Relaxed structures: Co2HfSi2

In Co2HfSi2, every Hf atom was replaced by Sc, Y or Zr. Each began in the structure of Co2HfSi2, and the atoms and the lattice relaxed within its symmetry.

Co2HfSi2 (I4/mmm), relaxed in MS2 (VASP):
{"group": "I4/mmm", "cell": {"a": 3.684, "c": 9.507}, "sites": [["Co", "4d", 0, 0.5, 0.25], ["Hf", "2a", 0, 0, 0], ["Si", "4e", 0, 0, 0.3792]]}

Co2YSi2 (I4/mmm), relaxed in PBE (VASP):
{"group": "I4/mmm", "cell": {"a": 3.877, "c": 9.756}, "sites": [["Co", "4d", 0, 0.5, 0.25], ["Si", "4e", 0, 0, 0.3715], ["Y", "2a", 0, 0, 0]]}

Co2ZrSi2 (I4/mmm), relaxed in MS2 (VASP):
{"group": "I4/mmm", "cell": {"a": 3.707, "c": 9.568}, "sites": [["Co", "4d", 0, 0.5, 0.25], ["Si", "4e", 0, 0, 0.3781], ["Zr", "2a", 0, 0, 0]]}

Co2YSi2 (I4/mmm), held on the lattice of Co2HfSi2, relaxed in PBE (VASP):
{"group": "I4/mmm", "cell": {"a": 3.727, "c": 9.607}, "sites": [["Co", "4d", 0, 0.5, 0.25], ["Si", "4e", 0, 0, 0.3743], ["Y", "2a", 0, 0, 0]]}
